Relaxed structures from a DFT study of P on Si's site in Si3N4 (P31c)

They can include metastable forms and reference structures, such as a clean host or a free molecule. Learned potentials proposed many of the starting structures, and made any amorphous part.

A periodic cell (N48PSi35, charge +1), relaxed in r2SCAN:
84
Lattice="3.8763 -6.7139 5.6197 -7.7525 0 5.6197 -3.8763 -6.7139 -5.6197" pbc="T T T"
N -3.884 -6.705 -3.972
N -2.654 -8.838 -2.589
N -6.327 -6.683 -2.596
N -2.646 -4.593 -2.594
N -5.031 -9.337 -1.271
N -8.776 -6.409 -1.281
N -1.034 -6.42 -1.284
N -5.541 -4.403 -1.304
N -1.166 -2.61 -1.276
N -1.676 -11.053 -1.208
Si -3.565 -8.422 -1.182
N -3.87 -6.728 -1.15
Si -5.504 -6.141 -1.168
Si -2.564 -5.592 -1.17
P -1.354 -9.967 0.015
Si -6.185 -9.605 0.002
Si -7.973 -7.266 -0.003
Si -0.234 -7.248 0.003
Si -5.223 -3.277 -0.006
Si -2.305 -2.892 0.001
N -2.584 -8.871 0.214
N -6.329 -6.736 0.216
N -2.667 -4.58 0.215
N -1.167 -10.769 1.47
N -5.554 -9.029 1.527
N -8.784 -7.01 1.525
N -1.017 -7.025 1.541
N -5.041 -4.106 1.527
N -1.689 -2.314 1.534
Si 0.331 -11.731 1.63
Si -10.311 -7.827 1.636
Si -5.506 -7.295 1.638
N -3.866 -6.727 1.633
Si -3.563 -5.015 1.639
Si -1.635 -0.584 1.645
Si -2.547 -7.831 1.667
N -3.882 -11.193 2.489
N -7.761 -4.473 2.502
N 0.008 -4.463 2.523
Si -4.1 -12.885 2.806
Si -2.322 -10.541 2.809
Si -5.233 -10.154 2.805
Si -7.973 -6.162 2.802
Si -0.22 -6.149 2.823
Si -6.183 -3.827 2.811
Si 1.576 -3.805 2.81
Si -9.108 -3.437 2.817
Si -1.358 -3.438 2.813
N -6.512 -11.309 3.029
N -2.673 -8.858 3.029
N -6.332 -6.694 3.022
N 1.443 -6.632 3.034
N -2.627 -4.606 3.024
N -6.549 -2.138 3.028
N -5.054 -9.325 4.339
N -1.031 -6.412 4.342
N -5.572 -4.405 4.349
Si -6.424 -12.307 4.446
Si -5.509 -6.139 4.447
Si -3.57 -8.415 4.458
N -3.879 -6.716 4.452
Si 2.256 -6.129 4.481
Si -2.563 -5.593 4.453
Si -7.44 -1.7 4.452
N -7.804 -8.989 5.337
N 0.001 -8.952 5.306
N -3.879 -2.24 5.31
Si -6.17 -9.61 5.628
Si -0.228 -7.267 5.621
Si -5.23 -3.275 5.624
N -6.54 -11.289 5.831
N -2.634 -8.839 5.835
N -6.337 -6.777 5.824
N 1.414 -6.723 5.846
N -2.671 -4.579 5.837
N -6.511 -2.114 5.841
N -5.595 -9.022 7.164
N -1.032 -7.024 7.151
N -5.034 -4.097 7.166
Si -2.561 -7.844 7.26
Si -5.506 -7.287 7.27
N -3.877 -6.719 7.263
Si -3.559 -5.019 7.26
N -3.873 -6.703 10.082

A periodic cell (N48PSi35, charge -1), relaxed in r2SCAN:
84
Lattice="3.8763 -6.7139 5.6197 -7.7525 0 5.6197 -3.8763 -6.7139 -5.6197" pbc="T T T"
N -3.88 -6.693 -3.987
N -2.685 -8.837 -2.606
N -6.328 -6.706 -2.579
N -2.691 -4.552 -2.626
N -1.702 -11.163 -1.267
N -5.035 -9.321 -1.288
N -8.789 -6.427 -1.253
N -1.026 -6.345 -1.291
N -1.154 -2.625 -1.292
Si -3.554 -8.395 -1.18
N -3.861 -6.701 -1.169
Si -5.495 -6.149 -1.155
Si -2.557 -5.56 -1.201
N -5.535 -4.411 -1.223
Si -0.186 -7.298 -0.056
Si -6.163 -9.607 0.007
Si -7.964 -7.27 0.015
Si -5.208 -3.266 0.034
Si -2.292 -2.888 -0.005
P -2.468 -10.633 0.211
N -2.678 -8.884 0.212
N -6.313 -6.751 0.227
N -2.674 -4.569 0.206
N -1.316 -10.874 1.535
N -5.557 -9.04 1.548
N -8.768 -7.02 1.54
N -1.015 -7.025 1.501
N -1.671 -2.318 1.529
Si 0.249 -11.676 1.582
Si -2.513 -7.877 1.622
Si -10.311 -7.815 1.64
N -3.845 -6.737 1.638
Si -3.543 -5.03 1.637
N -5.018 -4.097 1.552
Si -1.621 -0.583 1.646
Si -5.482 -7.302 1.656
N -7.757 -4.461 2.482
N 0.021 -4.477 2.5
N -3.882 -11.192 2.633
Si -4.1 -12.883 2.845
Si -7.962 -6.151 2.812
Si -0.211 -6.176 2.78
Si -6.18 -3.823 2.814
Si 1.596 -3.805 2.832
Si -9.126 -3.425 2.766
Si -1.33 -3.446 2.806
Si -2.314 -10.541 2.916
Si -5.234 -10.146 2.854
N -6.495 -11.329 3.029
N -2.633 -8.847 3.048
N 1.421 -6.735 3.011
N -6.302 -6.65 3.018
N -2.612 -4.605 3.019
N -6.526 -2.131 3.025
N -1.014 -6.413 4.331
N -5.552 -4.378 4.345
N -5.005 -9.333 4.358
Si 2.257 -6.192 4.41
Si -2.542 -5.593 4.447
Si -7.429 -1.712 4.444
Si -6.441 -12.294 4.47
Si -3.558 -8.412 4.461
N -3.863 -6.706 4.456
Si -5.495 -6.113 4.465
N -7.679 -8.845 5.118
N 0.01 -8.945 5.323
N -3.862 -2.24 5.321
Si -6.277 -9.551 5.568
Si -0.215 -7.254 5.62
Si -5.22 -3.266 5.633
N -6.552 -11.274 5.831
N -2.609 -8.816 5.846
N 1.444 -6.761 5.826
N -2.657 -4.58 5.834
N -6.5 -2.105 5.837
N -6.318 -6.62 5.865
N -5.568 -9.014 7.12
Si -5.508 -7.29 7.227
N -1.015 -7.002 7.159
N -5.009 -4.073 7.175
Si -2.551 -7.825 7.266
N -3.868 -6.709 7.262
Si -3.548 -5.011 7.266
N -3.865 -6.728 10.061

A periodic cell (N48PSi35, charge -3), relaxed in r2SCAN:
84
Lattice="3.8763 -6.7139 5.6197 -7.7525 0 5.6197 -3.8763 -6.7139 -5.6197" pbc="T T T"
N -3.684 -6.897 -4.036
Si -5.437 -6.918 -3.943
Si -3.49 -5.207 -3.932
N -2.582 -8.902 -2.57
N -2.576 -4.597 -2.596
N -6.455 -6.833 -2.486
N -4.976 -9.327 -1.273
N -8.813 -6.364 -1.252
N -1.033 -6.389 -1.257
N -5.638 -4.295 -1.269
N -1.141 -2.643 -1.265
Si -3.549 -8.338 -1.234
N -3.909 -6.635 -1.237
Si -5.538 -6.029 -1.236
Si -2.569 -5.548 -1.154
Si -6.134 -9.588 -0.01
N -0.124 -8.949 -0.044
Si -7.929 -7.234 -0.04
Si -5.258 -3.219 -0.022
Si -0.29 -7.238 0.077
Si -2.288 -2.808 0.055
N -2.678 -8.472 0.203
N -6.312 -6.661 0.215
N -2.666 -4.524 0.226
P -1.643 -9.825 0.406
N -5.558 -8.99 1.532
N -8.696 -7.088 1.533
N -5.031 -4.026 1.516
N -1.666 -2.222 1.549
Si -10.195 -7.976 1.623
Si -5.515 -7.243 1.632
N -1.089 -6.897 1.583
Si -2.605 -7.726 1.721
N -3.923 -6.601 1.706
Si -3.562 -4.932 1.654
N -1.236 -11.806 1.972
N -3.846 -11.152 2.479
N -7.735 -4.494 2.488
N 0.028 -4.467 2.512
Si -2.188 -10.484 2.615
Si -4.116 -12.843 2.835
Si -5.193 -10.137 2.815
Si -7.974 -6.184 2.824
Si -0.215 -6.143 2.85
Si 1.655 -3.884 2.788
Si -6.176 -3.816 2.773
Si -9.077 -3.444 2.812
Si -1.318 -3.381 2.778
N -6.456 -11.318 3.008
N 1.328 -6.889 3.027
N -6.342 -6.708 3.047
N -2.619 -4.546 3.042
N -6.547 -2.144 3.013
N -2.789 -8.777 3.06
N 2.539 -4.657 3.913
Si 2.276 -6.197 4.35
N -5.532 -4.403 4.279
N -5.132 -9.312 4.376
N -1.044 -6.376 4.369
Si -6.505 -12.295 4.454
Si -3.635 -8.4 4.487
N -3.899 -6.678 4.502
Si -5.525 -6.129 4.458
Si -2.568 -5.555 4.467
Si -7.412 -1.743 4.468
N -3.812 -2.206 5.236
N -0.01 -8.915 5.324
Si -5.137 -3.273 5.525
Si -0.204 -7.225 5.638
Si -6.284 -9.632 5.671
N -6.365 -6.735 5.837
N 1.429 -6.718 5.777
N -6.429 -2.186 5.788
N -6.572 -11.317 5.873
N -2.664 -8.785 5.854
N -2.666 -4.553 5.854
N -5.017 -4.053 7.031
N -5.522 -9.055 7.14
N -1.052 -6.98 7.159
Si -2.578 -7.8 7.27
Si -5.541 -7.323 7.26
N -3.916 -6.7 7.284
Si -3.603 -4.984 7.305
N -3.849 -6.801 10.075

A periodic cell (N48PSi35, charge -2, atomic moments summing to 0.5 μB), relaxed in r2SCAN:
84
Lattice="3.8763 -6.7139 5.6197 -7.7525 0 5.6197 -3.8763 -6.7139 -5.6197" pbc="T T T"
N -3.871 -6.704 -3.993
N -2.683 -8.834 -2.616
N -6.335 -6.715 -2.576
N -2.643 -4.585 -2.611
N -1.661 -11.181 -1.291
N -5.123 -9.248 -1.321
N -8.785 -6.426 -1.255
N -1.016 -6.356 -1.275
N -1.152 -2.632 -1.289
Si -3.567 -8.436 -1.18
N -3.866 -6.71 -1.176
Si -5.493 -6.149 -1.159
Si -2.555 -5.581 -1.192
N -5.578 -4.415 -1.2
P -2.731 -10.56 -0.036
Si -6.183 -9.594 0.002
Si -7.965 -7.264 0.018
Si -0.188 -7.31 -0.041
Si -5.221 -3.276 0.033
Si -2.297 -2.893 -0.006
N -2.703 -8.832 0.236
N -6.313 -6.756 0.23
N -2.672 -4.577 0.213
N -5.565 -9.043 1.548
N -8.767 -7.019 1.543
N -1.01 -7.022 1.518
N -1.682 -2.316 1.522
Si 0.24 -11.672 1.609
N -1.241 -10.891 1.614
Si -10.314 -7.816 1.638
Si -3.547 -5.032 1.641
N -5.014 -4.093 1.561
Si -1.616 -0.572 1.648
Si -2.509 -7.876 1.65
Si -5.481 -7.304 1.658
N -3.848 -6.732 1.657
N -7.744 -4.467 2.486
N 0.004 -4.47 2.514
N -3.877 -11.189 2.617
Si -4.094 -12.874 2.843
Si -7.965 -6.156 2.821
Si -0.207 -6.172 2.792
Si -6.174 -3.826 2.82
Si -9.119 -3.44 2.773
Si -1.353 -3.434 2.811
Si -2.278 -10.554 2.871
Si -5.226 -10.154 2.852
Si 1.584 -3.805 2.854
N -6.495 -11.332 3.032
N -6.303 -6.657 3.024
N 1.42 -6.743 3.024
N -2.624 -4.607 3.027
N -6.522 -2.135 3.031
N -2.641 -8.853 3.063
N -1.019 -6.417 4.339
N -5.006 -9.343 4.363
Si 2.27 -6.184 4.425
N -5.553 -4.384 4.352
Si -7.429 -1.717 4.449
Si -6.44 -12.294 4.48
Si -3.56 -8.424 4.467
N -3.866 -6.713 4.467
Si -5.499 -6.122 4.473
Si -2.547 -5.596 4.452
N -7.67 -8.846 5.116
N 0.001 -8.954 5.322
N -3.884 -2.237 5.333
Si -6.281 -9.569 5.578
Si -0.211 -7.261 5.622
Si -5.229 -3.272 5.644
N -6.531 -11.287 5.847
N 1.443 -6.771 5.824
N -2.668 -4.575 5.834
N -6.508 -2.116 5.841
N -2.615 -8.818 5.858
N -6.318 -6.624 5.877
N -5.564 -9.022 7.129
Si -5.51 -7.296 7.24
N -1.015 -7.006 7.161
N -5.023 -4.079 7.176
Si -2.551 -7.824 7.273
N -3.869 -6.71 7.27
Si -3.557 -5.007 7.273
N -3.855 -6.739 10.062

A periodic cell (N48PSi35, atomic moments summing to 0.6 μB), relaxed in r2SCAN:
84
Lattice="3.8763 -6.7139 5.6197 -7.7525 0 5.6197 -3.8763 -6.7139 -5.6197" pbc="T T T"
N -3.884 -6.69 -3.982
N -2.7 -8.852 -2.639
N -6.326 -6.69 -2.585
N -2.634 -4.601 -2.577
N -1.856 -11.079 -1.336
N -5.016 -9.366 -1.274
N -8.789 -6.418 -1.276
N -1.025 -6.415 -1.284
N -1.167 -2.608 -1.274
Si -3.525 -8.467 -1.171
Si -5.491 -6.159 -1.155
Si -2.559 -5.603 -1.164
N -5.577 -4.423 -1.225
N -3.856 -6.757 -1.147
P -1.235 -10.11 -0.032
Si -6.173 -9.611 0.001
Si -7.972 -7.269 -0.001
Si -0.224 -7.269 -0.011
Si -5.229 -3.277 0.024
Si -2.314 -2.891 0
N -2.519 -8.936 0.186
N -6.323 -6.76 0.222
N -2.674 -4.584 0.22
N -5.554 -9.04 1.533
N -1.022 -7.055 1.523
N -8.776 -7.021 1.531
N -5.033 -4.105 1.549
N -1.71 -2.298 1.531
Si 0.312 -11.702 1.645
N -1.156 -10.747 1.621
Si -2.532 -7.898 1.626
Si -10.32 -7.813 1.626
Si -5.495 -7.308 1.645
N -3.851 -6.757 1.627
Si -3.563 -5.038 1.643
Si -1.635 -0.565 1.637
N -0.065 -4.484 2.39
N -3.884 -11.194 2.525
N -7.756 -4.471 2.503
Si 1.494 -3.82 2.723
Si -4.097 -12.883 2.819
Si -5.233 -10.155 2.821
Si -7.97 -6.161 2.804
Si -0.239 -6.161 2.79
Si -6.186 -3.818 2.815
Si -9.109 -3.441 2.819
Si -1.378 -3.439 2.795
Si -2.32 -10.542 2.874
N -6.529 -11.296 3.048
N -2.679 -8.855 3.043
N -6.323 -6.688 3.022
N 1.408 -6.672 3.02
N -2.653 -4.599 3.035
N -6.554 -2.128 3.029
N -5.038 -9.319 4.345
N -1.03 -6.397 4.334
N -5.576 -4.397 4.344
Si 2.223 -6.098 4.446
Si -7.453 -1.676 4.447
Si -6.434 -12.29 4.474
Si -3.566 -8.404 4.46
N -3.88 -6.706 4.461
Si -5.509 -6.13 4.452
Si -2.564 -5.586 4.458
N -7.754 -8.967 5.287
N -0.009 -8.949 5.311
N -3.868 -2.241 5.299
Si -6.155 -9.61 5.633
Si -0.227 -7.257 5.616
Si -5.229 -3.262 5.605
N -2.632 -8.823 5.845
N -6.333 -6.75 5.831
N 1.413 -6.714 5.836
N -6.503 -2.091 5.821
N -6.444 -11.298 5.888
N -2.667 -4.58 5.85
N -5.051 -4.094 7.13
N -5.574 -9.018 7.166
N -1.03 -7.012 7.153
Si -2.563 -7.827 7.266
Si -5.512 -7.285 7.267
N -3.882 -6.707 7.272
Si -3.575 -5.003 7.27
N -3.894 -6.68 10.079

A periodic cell (N48PSi35, charge -5), relaxed in r2SCAN:
84
Lattice="3.8763 -6.7139 5.6197 -7.7525 0 5.6197 -3.8763 -6.7139 -5.6197" pbc="T T T"
N -3.727 -6.789 -4.147
Si -5.471 -7.003 -3.906
N -2.642 -8.851 -2.645
N -2.578 -4.607 -2.582
N -6.575 -7.072 -2.469
N -1.555 -11.244 -1.555
Si -5.515 -5.998 -1.455
N -4.941 -9.355 -1.259
N -8.851 -6.478 -1.301
N -1.032 -6.426 -1.293
N -1.152 -2.621 -1.269
Si -3.478 -8.355 -1.186
N -3.904 -6.669 -1.243
Si -2.573 -5.59 -1.182
N -5.746 -4.267 -1.154
Si -7.899 -7.25 -0.075
Si -6.123 -9.586 -0.017
Si -0.429 -7.414 0.039
Si -5.277 -3.201 0.025
Si -2.291 -2.829 0.042
N -2.5 -8.437 0.143
N -6.29 -6.676 0.144
N -2.669 -4.54 0.212
P -1.039 -10.198 0.884
N -5.546 -8.998 1.524
N -8.686 -7.085 1.498
N -1.647 -2.243 1.528
Si -10.242 -7.876 1.579
Si -2.607 -7.755 1.646
Si -5.519 -7.23 1.573
N -1.077 -6.931 1.594
Si -3.563 -4.942 1.642
N -5.022 -4.001 1.56
Si 0.242 -11.719 1.659
N -3.922 -6.607 1.687
N -1.335 -12.053 2.439
N -3.891 -11.216 2.529
N -7.736 -4.488 2.506
N 0.008 -4.46 2.455
Si -2.237 -10.533 2.723
Si -4.133 -12.929 2.83
Si -5.202 -10.151 2.814
Si -7.981 -6.187 2.799
Si -0.21 -6.135 2.818
Si -6.186 -3.808 2.802
Si 1.611 -3.829 2.792
Si -9.096 -3.455 2.819
Si -1.307 -3.378 2.78
N -6.503 -11.304 3.012
N -2.812 -8.793 3.001
N 1.346 -6.843 3.024
N -6.338 -6.696 3.007
N -2.623 -4.538 3.035
N -6.567 -2.125 3.001
N -5.093 -9.291 4.344
N -5.563 -4.409 4.31
Si -3.617 -8.385 4.437
N -1.041 -6.365 4.351
Si 2.244 -6.118 4.38
Si -2.574 -5.555 4.448
Si -6.454 -12.299 4.465
N -3.91 -6.668 4.477
Si -5.566 -6.155 4.461
Si -7.435 -1.693 4.45
N -0.013 -8.91 5.345
N -3.82 -2.243 5.255
N -7.756 -9.065 5.555
Si -0.211 -7.213 5.63
Si -5.17 -3.268 5.551
Si -6.155 -9.685 5.674
N -2.673 -8.747 5.836
N -6.42 -6.787 5.81
N 1.419 -6.698 5.806
N -2.662 -4.558 5.843
N -6.448 -2.151 5.768
N -6.294 -11.371 5.86
N -1.099 -6.967 7.12
N -5.032 -4.056 7.061
N -5.465 -9.045 7.153
Si -5.573 -7.316 7.233
Si -2.615 -7.783 7.253
N -3.943 -6.677 7.26
Si -3.597 -4.978 7.277
N -3.879 -6.738 10.029

A periodic cell (N48PSi35, charge -4, atomic moments summing to 0.5 μB), relaxed in r2SCAN:
84
Lattice="3.8763 -6.7139 5.6197 -7.7525 0 5.6197 -3.8763 -6.7139 -5.6197" pbc="T T T"
N -3.733 -6.796 -4.145
Si -5.472 -7.022 -3.907
N -2.633 -8.849 -2.627
N -2.612 -4.577 -2.613
N -6.562 -7.053 -2.478
N -1.645 -11.184 -1.392
Si -5.507 -6.007 -1.447
N -4.965 -9.353 -1.271
N -8.843 -6.476 -1.296
N -1.027 -6.414 -1.291
N -1.159 -2.609 -1.275
Si -3.495 -8.373 -1.181
N -3.886 -6.679 -1.238
Si -2.577 -5.573 -1.204
N -5.745 -4.28 -1.154
Si -7.902 -7.255 -0.064
Si -6.132 -9.586 -0.018
Si -0.335 -7.342 0.033
Si -5.278 -3.215 0.028
Si -2.296 -2.83 0.036
N -6.288 -6.688 0.144
N -2.56 -8.588 0.176
N -2.67 -4.542 0.2
P -1.122 -10.144 0.736
N -5.552 -9.004 1.524
N -8.694 -7.077 1.504
N -1.654 -2.247 1.524
Si 0.222 -11.737 1.61
Si -10.244 -7.879 1.59
Si -2.599 -7.784 1.638
Si -5.512 -7.24 1.569
N -1.063 -6.952 1.572
Si -3.56 -4.955 1.631
N -5.023 -4.018 1.563
N -3.904 -6.63 1.661
N -1.327 -12.022 2.419
N -3.903 -11.221 2.519
N -7.737 -4.481 2.512
N 0.01 -4.454 2.461
Si -2.264 -10.554 2.729
Si -4.133 -12.936 2.828
Si -5.211 -10.15 2.81
Si -7.972 -6.181 2.793
Si -0.215 -6.127 2.81
Si -6.182 -3.805 2.812
Si 1.605 -3.824 2.838
Si -9.099 -3.447 2.814
Si -1.319 -3.38 2.774
N -6.513 -11.299 3.021
N -2.773 -8.801 3.012
N 1.376 -6.774 3.012
N -6.327 -6.69 3.003
N -2.619 -4.553 3.023
N -6.562 -2.121 3.011
N -5.082 -9.29 4.338
N -1.034 -6.372 4.343
N -5.56 -4.409 4.326
Si -3.598 -8.392 4.437
Si -5.538 -6.148 4.446
Si 2.237 -6.111 4.408
Si -2.565 -5.559 4.441
Si -6.44 -12.3 4.461
N -3.893 -6.676 4.466
Si -7.437 -1.688 4.456
N -0.019 -8.916 5.338
N -3.834 -2.25 5.277
N -7.763 -9.034 5.539
Si -0.215 -7.223 5.628
Si -5.182 -3.279 5.585
Si -6.145 -9.669 5.661
N -2.672 -8.76 5.843
N -6.382 -6.769 5.81
N 1.416 -6.709 5.813
N -2.66 -4.561 5.838
N -6.458 -2.155 5.783
N -6.31 -11.353 5.851
N -1.092 -6.975 7.12
N -5.03 -4.073 7.113
N -5.486 -9.031 7.153
Si -5.543 -7.301 7.241
Si -2.602 -7.794 7.255
N -3.92 -6.681 7.257
Si -3.575 -4.985 7.268
N -3.883 -6.72 10.031

A periodic cell (N48PSi35, charge +1), relaxed in r2SCAN:
84
Lattice="3.8763 -6.7139 5.6197 -7.7525 0 5.6197 -3.8763 -6.7139 -5.6197" pbc="T T T"
N -3.873 -6.713 -3.965
N -2.667 -8.849 -2.574
N -6.329 -6.678 -2.594
N -2.627 -4.593 -2.595
N -1.718 -11.11 -1.267
N -5.022 -9.345 -1.266
N -8.775 -6.401 -1.274
N -1.03 -6.41 -1.285
N -5.574 -4.381 -1.289
N -1.155 -2.619 -1.28
Si -3.576 -8.397 -1.17
Si -5.511 -6.12 -1.169
Si -2.555 -5.582 -1.177
N -3.878 -6.7 -1.146
Si -1.333 -9.999 0.001
Si -6.185 -9.607 0
Si -7.968 -7.262 0
Si -0.226 -7.27 -0.024
Si -5.22 -3.277 0.001
Si -2.293 -2.886 0.001
N -6.314 -6.735 0.223
N -2.651 -4.581 0.219
N -2.62 -8.782 0.264
N -1.155 -10.805 1.53
N -5.557 -9.034 1.529
N -1.092 -7.054 1.536
N -8.775 -7.022 1.534
N -5.032 -4.131 1.525
N -1.687 -2.312 1.539
Si 0.322 -11.728 1.642
Si -10.308 -7.835 1.647
P -2.558 -7.84 1.631
Si -5.507 -7.311 1.645
N -3.812 -6.764 1.644
Si -3.537 -5.006 1.64
Si -1.629 -0.577 1.644
N -3.879 -11.182 2.488
N -7.748 -4.476 2.492
N -0.009 -4.489 2.486
Si -4.101 -12.875 2.809
Si -2.305 -10.554 2.79
Si -5.238 -10.162 2.806
Si -7.967 -6.161 2.8
Si -0.238 -6.164 2.831
Si -6.176 -3.828 2.81
Si 1.563 -3.826 2.808
Si -9.096 -3.437 2.807
Si -1.348 -3.44 2.811
N -6.512 -11.315 3.029
N -2.68 -8.814 2.955
N -6.314 -6.686 3.025
N 1.401 -6.7 3.03
N -2.623 -4.61 3.032
N -6.543 -2.139 3.018
N -5.029 -9.331 4.331
N -1.045 -6.428 4.347
N -5.566 -4.394 4.346
Si -3.571 -8.399 4.449
N -3.888 -6.708 4.448
Si -7.435 -1.7 4.45
Si -6.437 -12.309 4.452
Si -5.518 -6.123 4.464
Si 2.236 -6.14 4.456
Si -2.566 -5.591 4.465
N -7.754 -8.952 5.303
N 0.006 -8.959 5.315
N -3.873 -2.235 5.306
Si -6.173 -9.606 5.617
Si -0.223 -7.273 5.629
Si -5.227 -3.267 5.623
N -6.551 -11.287 5.832
N -2.619 -8.82 5.815
N 1.417 -6.738 5.841
N -2.672 -4.577 5.843
N -6.506 -2.11 5.841
N -6.355 -6.726 5.851
N -5.564 -9.027 7.146
N -1.033 -7.016 7.154
N -5.042 -4.093 7.156
Si -2.564 -7.833 7.257
Si -5.514 -7.294 7.267
N -3.886 -6.715 7.26
Si -3.571 -5.013 7.265
N -3.882 -6.712 10.071

A periodic cell (N48PSi35, charge -1), relaxed in r2SCAN:
84
Lattice="3.8763 -6.7139 5.6197 -7.7525 0 5.6197 -3.8763 -6.7139 -5.6197" pbc="T T T"
N -3.857 -6.713 -3.974
N -2.664 -8.841 -2.614
N -6.32 -6.686 -2.594
N -2.636 -4.599 -2.596
N -1.655 -11.128 -1.297
N -5.035 -9.322 -1.294
N -8.756 -6.397 -1.271
N -1.044 -6.413 -1.26
N -5.584 -4.363 -1.301
N -1.158 -2.618 -1.286
N -3.887 -6.703 -1.173
Si -5.501 -6.113 -1.176
Si -2.577 -5.598 -1.17
Si -3.53 -8.424 -1.129
Si -1.416 -9.962 -0.004
Si -6.176 -9.666 -0.041
Si -7.951 -7.272 -0.001
Si -0.327 -7.337 0.037
Si -5.236 -3.246 -0.019
Si -2.305 -2.87 -0.009
N -2.611 -8.828 0.179
N -6.316 -6.72 0.218
N -2.69 -4.553 0.194
N -1.156 -10.801 1.528
N -5.59 -9.051 1.516
N -8.768 -7.031 1.527
N -5.069 -4.069 1.512
N -1.67 -2.308 1.518
Si 0.307 -11.726 1.636
Si -10.302 -7.841 1.635
Si -5.492 -7.318 1.629
N -1.018 -7.024 1.634
N -3.873 -6.669 1.646
Si -3.592 -4.939 1.62
Si -1.6 -0.582 1.657
P -2.485 -7.298 2.398
N -3.871 -11.177 2.483
N -7.763 -4.494 2.503
N 0.023 -4.451 2.479
Si -4.08 -12.865 2.817
Si -2.313 -10.485 2.761
Si -5.242 -10.169 2.787
Si -7.98 -6.187 2.822
Si -6.197 -3.831 2.809
Si 1.6 -3.804 2.807
Si -9.108 -3.45 2.807
Si -1.342 -3.425 2.808
Si -0.131 -6.114 2.864
N -6.497 -11.349 2.991
N -6.338 -6.718 3.024
N 1.471 -6.703 3.039
N -2.671 -4.516 3.002
N -6.542 -2.144 3.03
N -2.729 -8.807 3.07
Si -2.551 -5.739 4.274
N -5.596 -4.415 4.341
Si -6.422 -12.312 4.439
N -5.067 -9.394 4.35
N -0.873 -6.273 4.434
Si -3.648 -8.452 4.535
N -3.976 -6.761 4.549
Si -5.575 -6.153 4.485
Si 2.286 -6.13 4.458
Si -7.431 -1.71 4.453
N -7.76 -8.985 5.312
N -0.004 -8.919 5.313
N -3.867 -2.245 5.29
Si -6.21 -9.633 5.627
Si -5.213 -3.283 5.606
Si -0.173 -7.221 5.656
N -2.694 -4.641 5.744
N -6.535 -11.318 5.837
N -6.494 -2.12 5.827
N -2.646 -8.829 5.863
N -6.413 -6.75 5.869
N 1.478 -6.743 5.852
N -5.565 -9.042 7.144
N -5.017 -4.098 7.138
N -1.009 -7.029 7.178
Si -3.546 -5.036 7.199
Si -2.55 -7.832 7.276
Si -5.513 -7.304 7.25
N -3.879 -6.733 7.271
N -3.848 -6.727 10.078

A periodic cell (N48PSi35, charge -3), relaxed in r2SCAN:
84
Lattice="3.8763 -6.7139 5.6197 -7.7525 0 5.6197 -3.8763 -6.7139 -5.6197" pbc="T T T"
N -3.85 -6.735 -3.984
N -2.646 -8.886 -2.625
N -6.323 -6.769 -2.59
N -2.614 -4.631 -2.613
N -1.631 -11.149 -1.316
N -5.042 -9.332 -1.313
N -8.765 -6.412 -1.277
N -1.052 -6.425 -1.267
N -1.173 -2.601 -1.303
N -3.832 -6.808 -1.192
Si -2.592 -5.613 -1.163
N -5.411 -4.613 -1.243
Si -3.502 -8.501 -1.134
Si -5.457 -6.279 -1.149
Si -6.182 -9.674 -0.053
Si -1.401 -10.009 0.02
Si -7.979 -7.302 -0.005
Si -2.33 -2.852 -0.029
Si -0.35 -7.339 0.054
N -2.634 -8.933 0.181
N -6.354 -6.8 0.213
N -2.667 -4.527 0.166
N -5.102 -3.912 1.447
N -1.136 -10.875 1.528
N -5.568 -9.059 1.497
N -8.785 -7.037 1.527
N -4.009 -6.461 1.538
N -1.633 -2.308 1.484
Si 0.336 -11.752 1.618
Si -10.305 -7.869 1.641
Si -5.5 -7.309 1.633
N -1.094 -6.994 1.592
Si -3.665 -4.804 1.563
Si -1.604 -0.59 1.636
P -2.72 -7.298 2.315
N -3.796 -11.168 2.541
N -7.762 -4.485 2.496
N 0.005 -4.473 2.478
Si -4.058 -12.864 2.825
Si -5.185 -10.158 2.782
Si -7.99 -6.181 2.823
Si -0.202 -6.157 2.828
Si -6.187 -3.787 2.755
Si 1.59 -3.848 2.794
Si -9.11 -3.452 2.798
Si -1.356 -3.43 2.784
Si -2.172 -10.61 2.91
N -6.462 -11.34 2.969
N -6.371 -6.749 3.029
N 1.433 -6.714 3.028
N -2.721 -4.448 2.973
N -6.535 -2.116 3.081
N -2.154 -9.158 3.76
Si -2.601 -5.752 4.178
N -5.038 -9.358 4.32
N -5.619 -4.42 4.309
Si -6.421 -12.308 4.419
N -0.923 -6.279 4.406
Si 2.264 -6.145 4.441
Si -3.538 -8.444 4.478
Si -5.589 -6.165 4.471
Si -7.444 -1.709 4.468
N -3.999 -6.748 4.564
N -7.763 -8.997 5.321
N 0.004 -8.879 5.331
N -3.889 -2.269 5.28
Si -1.484 -9.848 5.364
Si -6.184 -9.614 5.598
Si -0.203 -7.204 5.645
Si -5.23 -3.308 5.585
N -2.706 -4.638 5.723
N -6.513 -11.312 5.816
N -6.507 -2.139 5.835
N -6.427 -6.749 5.867
N 1.46 -6.716 5.851
N -2.772 -8.806 5.997
N -5.586 -9.041 7.145
N -5.029 -4.117 7.12
Si -5.522 -7.3 7.245
N -1.026 -6.982 7.18
Si -3.537 -5.03 7.182
Si -2.567 -7.81 7.318
N -3.9 -6.703 7.318
N -3.857 -6.722 10.089
